Relaxed structures: B2PN

The amount of S in B2PN was varied, by putting it in place of one P atom in cells of 64, 32 and 16 atoms. In each cell the atoms and the lattice relaxed.

S substituting for P in B2PN (P-4m2), 6.25% S, relaxed in PBE:
{"group": "I-4m2", "cell": {"a": 11.651, "c": 8.267}, "sites": [["B", "8i", 0, 0.1246, 0.3533], ["B", "8i", 0, 0.127, 0.8522], ["B", "8i", 0, 0.3749, 0.3535], ["B", "8i", 0, 0.3751, 0.8529], ["B", "16j", 0.1244, 0.2506, 0.6466], ["B", "16j", 0.1253, 0.2506, 0.1458], ["N", "8h", 0.125, 0.375, 0.75], ["N", "8h", 0.1252, 0.3748, 0.25], ["N", "16j", 0.1236, 0.124, 0.7519], ["P", "2b", 0, 0, 0.5], ["P", "4f", 0, 0.5, 0.0003], ["P", "8g", 0.2494, 0.2494, 0.5], ["P", "8i", 0, 0.25, 0.4994], ["P", "8i", 0, 0.2509, 0.0009], ["S", "2a", 0, 0, 0]]}

S substituting for P in B2PN (P-4m2), 12.5% S, spin-polarized, relaxed in PBE:
{"group": "I-42m", "cell": {"a": 8.26, "c": 8.221}, "sites": [["B", "8i", 0.1247, 0.1247, 0.3526], ["B", "8i", 0.1269, 0.1269, 0.8521], ["B", "16j", 0.1248, 0.3741, 0.1462], ["N", "16j", 0.0002, 0.2477, 0.7517], ["P", "2b", 0, 0, 0.5], ["P", "4c", 0, 0.5, 0], ["P", "8i", 0.2492, 0.2492, 0.5003], ["S", "2a", 0, 0, 0]]}

S substituting for P in B2PN (P-4m2), 25% S, relaxed in PBE:
{"group": "I-4m2", "cell": {"a": 5.813, "c": 8.272}, "sites": [["B", "8i", 0, 0.2489, 0.3544], ["B", "8i", 0, 0.2566, 0.8513], ["N", "8h", 0.2492, 0.2508, 0.75], ["P", "2b", 0, 0, 0.5], ["P", "4f", 0, 0.5, 0.0027], ["S", "2a", 0, 0, 0]]}
